Relaxed structures: W2ReMoO8

Biaxial strain was applied to a sheet of W2ReMoO8 in its plane. Positive strain is tensile. Only the atoms relaxed in the strained cells.

A sheet of W2ReMoO8, relaxed in PBEsol (GPAW):
12
Lattice="-4.8636 2.8306 0 0 -5.6612 0 0 0 15.4453" pbc="T T F"
O -0.802 -4.262 6.515
O -3.266 -2.831 6.505
O -0.802 -1.399 6.515
O -3.243 0 6.511
Mo -1.626 -2.831 7.723
W -4.049 -1.421 7.723
Re -1.615 0 7.723
W -4.049 1.421 7.723
O -0.802 -4.262 8.931
O -3.266 -2.831 8.94
O -0.802 -1.399 8.931
O -3.243 0 8.934

A sheet of W2ReMoO8, -0.75% biaxial strain in its plane, relaxed in PBEsol (GPAW):
12
Lattice="-4.8276 2.8094 0 0 -5.6189 0 0 0 15.4453" pbc="T T F"
O -0.797 -4.228 6.505
O -3.243 -2.809 6.497
O -0.797 -1.39 6.505
O -3.217 0 6.504
Mo -1.616 -2.809 7.723
W -4.018 -1.411 7.723
Re -1.601 0 7.723
W -4.018 1.411 7.723
O -0.797 -4.228 8.94
O -3.243 -2.809 8.948
O -0.797 -1.39 8.94
O -3.217 0 8.941

A sheet of W2ReMoO8, +0.75% biaxial strain in its plane, relaxed in PBEsol (GPAW):
12
Lattice="-4.9005 2.8519 0 0 -5.7038 0 0 0 15.4453" pbc="T T F"
O -0.808 -4.296 6.525
O -3.29 -2.852 6.513
O -0.808 -1.407 6.525
O -3.268 0 6.519
Mo -1.637 -2.852 7.723
W -4.08 -1.432 7.723
Re -1.63 0 7.723
W -4.08 1.432 7.723
O -0.808 -4.296 8.921
O -3.29 -2.852 8.932
O -0.808 -1.407 8.921
O -3.268 0 8.927

A sheet of W2ReMoO8, +1.5% biaxial strain in its plane, relaxed in PBEsol (GPAW):
12
Lattice="-4.937 2.8731 0 0 -5.7463 0 0 0 15.4453" pbc="T T F"
O -0.813 -4.33 6.532
O -3.315 -2.873 6.52
O -0.813 -1.417 6.532
O -3.292 0 6.526
Mo -1.647 -2.873 7.723
W -4.111 -1.443 7.723
Re -1.641 0 7.723
W -4.111 1.443 7.723
O -0.813 -4.33 8.914
O -3.315 -2.873 8.926
O -0.813 -1.417 8.914
O -3.292 0 8.92
